Computed properties of FeRh2Pt3 (P3m1)

FeRh2Pt3 was built from FeCo2Pd3 (P3m1; itself made from Co by substitution) by replacing Pd by Pt, then replacing Co by Rh.

Our DFT code relaxed the cell in PBEsol, with our DFT code's soft PAW datasets, plane waves to 420 eV, Gaussian smearing of 0.1 eV. That geometry also served for r2SCAN (VASP). A copy was also relaxed with the machine-learned potential MACE-MPA-0.

Computing times, on virtual CPUs of a shared AMD EPYC server
Method | k-points | One run
PBEsol (our DFT code) | 17×17×3 | 1.7 min on 1 CPU
r2SCAN (VASP) | 17×17×3 | not given
MACE-MPA-0 | n/a | under 1 s on 1 CPU
PBEsol+DMFT (w2dynamics) | 14×14×2 | not given
One run is the wall time to compute the 6-atom cell from scratch, at fixed geometry with those k-points, plus any analysis of its bands, orbitals and charges, which differs between methods. DMFT's k-points and times are for primitive cells, which can have fewer atoms, and one run covers its bands and all the iterations of its loop.

The density of states is a broadened average over interpolated bands, and can be 20% or more from the value at the Fermi level itself. Bulk FeRh2Pt3 was computed with parallel spins. At its relaxed geometry under PBEsol, the lower of two antiparallel starts ends within 15 meV per magnetic atom, so the true order is left open.

The crystal is trigonal (P3m1). Its primitive cell in JSON:
{"lattice_angstrom": [[1.3552, 2.3474, -0.0001], [-1.3552, 2.3474, -0.0001], [0.0, 0.0007, 13.225]], "species": ["Fe", "Rh", "Rh", "Pt", "Pt", "Pt"], "fractional": [[0.3333, 0.3333, 0.1625], [0.0, 0.0, 0.0101], [0.3333, 0.3333, 0.6693], [0.6667, 0.6667, 0.3202], [0.0, 0.0, 0.5002], [0.6667, 0.6667, 0.8378]]}

At 0 K, MACE-MPA-0 finds no imaginary vibration in a supercell of 24 atoms.

Property | PBEsol | MACE-MPA-0 | r2SCAN
Formation energy (eV/atom) | −0.032 | −0.058 | n/a
Spin moment per atom (μB) | 0.44 | n/a | 0.83
Volume per atom (Å³) | 14.02 | 14.69 | n/a
Bulk modulus (GPa) | n/a | 234 | n/a
Density of states at E_F (states/eV per atom) | 1.41 | n/a | 1.23

It has no band gap in PBEsol, and the states at the Fermi level are mainly Rh d and Pt d. The hybrid HSE06 in our DFT code has no result, as its electronic state failed the program's own checks. Dynamical mean-field theory (PBEsol+DMFT in w2dynamics; U = 6.6 eV and J = 0.82 eV on Fe d; U = 4.5 eV and J = 0.67 eV on Rh d) describes the paramagnet at 600 K. Such results depend on U and J. The paramagnet is a bad metal, in which d electrons of Fe scatter too strongly to form quasiparticles, so it has no mass enhancement. It has unscreened d moments of up to 2.5 μB.